Relaxed structures: ZnGeN2

One point defect at a time was put into strained ZnGeN2: Zn vacancy; Ge vacancy; O interstitial. The perfect cell has 28 atoms. Its lattice was held, and the atoms relaxed.

A neutral Zn vacancy in ZnGeN2 (R3m), under -0.8% of biaxial strain in the (0001) plane (on the ordered crystal's own axes), 28-atom cell, spin-polarized, relaxed in PBEsol (GPAW):
{"group": "R3", "cell": {"a": 8.355, "c": 15.839}, "sites": [["Ge", "3a", 0, 0, 0.2802], ["Ge", "9b", 0.0477, 0.2359, 0.9457], ["Ge", "9b", 0.1466, 0.7147, 0.2802], ["N", "3a", 0, 0, 0.1647], ["N", "3a", 0, 0, 0.6537], ["N", "9b", 0.0455, 0.232, 0.8326], ["N", "9b", 0.0482, 0.2378, 0.3255], ["N", "9b", 0.1426, 0.7154, 0.6587], ["N", "9b", 0.1457, 0.7207, 0.1649], ["Zn", "9b", 0.0558, 0.2455, 0.4567], ["Zn", "9b", 0.142, 0.7207, 0.7899]]}

A neutral Ge vacancy in ZnGeN2 (R3m), under -0.8% of biaxial strain in the (0001) plane (on the ordered crystal's own axes), 28-atom cell, spin-polarized, relaxed in PBEsol (GPAW):
{"group": "R3", "cell": {"a": 8.355, "c": 15.839}, "sites": [["Ge", "9b", 0.044, 0.2428, 0.6648], ["Ge", "9b", 0.1452, 0.7213, 0.9974], ["N", "3a", 0, 0, 0.3716], ["N", "3a", 0, 0, 0.8547], ["N", "9b", 0.0458, 0.237, 0.5482], ["N", "9b", 0.0531, 0.2644, 0.0438], ["N", "9b", 0.137, 0.7067, 0.3714], ["N", "9b", 0.1432, 0.7143, 0.881], ["Zn", "3a", 0, 0, 0.5019], ["Zn", "9b", 0.047, 0.2359, 0.166], ["Zn", "9b", 0.1378, 0.7159, 0.5035]]}

A neutral O interstitial in ZnGeN2 (R3m), under -0.8% of biaxial strain in the (0001) plane (on the ordered crystal's own axes), 28-atom cell, relaxed in PBEsol (GPAW):
29
Lattice="3.1578 -3.6463 5.2795 4.7367 0.9116 -5.2795 1.5789 4.5579 5.2795" pbc="T T T"
N 3.167 0.041 -1.879
N 6.308 0 -1.943
N 4.72 2.749 -1.944
Ge 6.31 -0.068 -0.151
Ge 4.999 2.589 -0.197
Ge 3.146 0.074 -0.095
N 6.29 -1.862 0.616
N 4.804 0.83 0.591
N 1.556 0.963 0.611
N 6.421 3.635 0.601
O 3.83 3.235 1.023
Zn 3.137 -1.842 2.643
Zn 6.282 -1.814 2.68
Zn 1.598 0.915 2.658
Zn 4.735 0.914 2.652
Zn 7.877 0.933 2.673
Zn 6.291 3.679 2.655
Zn 3.133 3.661 2.939
N 4.699 -0.912 3.325
N 6.296 1.857 3.319
N 3.164 1.791 3.404
Ge 4.596 -0.888 5.112
Ge 6.241 1.927 5.107
Ge 3.207 1.819 5.19
N 3.062 -0.015 5.885
N 4.715 2.83 5.876
N 5.806 0.296 5.962
N 4.682 0.932 8.699
Ge 4.715 0.902 10.482
